Crystal record: ScHfZn2 (P4/mmm)

The starting structure is a calculated one from the Alexandria database (agm001138845).

Our DFT code relaxed the cell in r2SCAN, with our DFT code's soft PAW datasets, plane waves to 500 eV, Gaussian smearing of 0.1 eV. That geometry also served for the hybrid HSE06 (our DFT code). A copy was also relaxed with PBEsol (our DFT code) and the machine-learned potential SevenNet-l3i5.

Computing times, on virtual CPUs of a shared Intel Xeon server
Method | k-points | One run
r2SCAN (our DFT code) | 12×12×6 | 59 s on 1 CPU
r2SCAN (VASP) | 12×12×6 | not given
PBEsol (our DFT code) | 12×12×6 | 37 s on 1 CPU
MS1 (VASP) | 12×12×6 | not given
r2SCAN+SOC (our DFT code) | 12×12×6 | 2.8 min on 1 CPU
HSE06 (our DFT code) | 11×11×6 | 62 s on 6 CPUs
SevenNet-l3i5 | n/a | under 1 s on 1 CPU
One run is the wall time to compute the 4-atom cell from scratch, at fixed geometry with those k-points, plus any analysis of its bands, orbitals and charges, which differs between methods.

The Fermi velocity is from interpolated bands, which at times puts it 10 to 20% too low. HSE06 tends to make a metal's bands too wide and its moments too large, so a GGA is often nearer to measurement. The density of states is a broadened average over interpolated bands, and can be 20% or more from the value at the Fermi level itself.

The crystal is tetragonal (P4/mmm). Its primitive cell in extended XYZ format, in Å:
4
Lattice="3.2732 0 0 0 3.2732 0 0 0 6.721" pbc="T T T"
Sc 0 0 0
Zn 1.637 1.637 1.68
Zn 1.637 1.637 5.041
Hf 0 0 3.361

At 0 K, PBEsol finds no imaginary vibration at the zone centre.

Property | r2SCAN | HSE06 | PBEsol | SevenNet-l3i5
Formation energy (eV/atom) | −0.318 | n/a | −0.292 | −0.296
Volume per atom (Å³) | 18.00 | n/a | 17.58 | 18.36
Bulk modulus (GPa) | n/a | n/a | 103 | 96
Density of states at E_F (states/eV per atom) | 0.70 | 0.49 | 0.82 | n/a
Shear modulus (GPa) | n/a | n/a | 47 | 29
Debye temperature from elasticity (K) | n/a | n/a | 303 | 243
Highest phonon at Γ (cm⁻¹) | n/a | n/a | 215 | 175
Mean Fermi velocity (10⁵ m/s) | 3.1 | 4.2 | 2.7 | n/a

It has no band gap in r2SCAN, and the states at the Fermi level are mainly Hf d and Sc d. It has none in HSE06 either.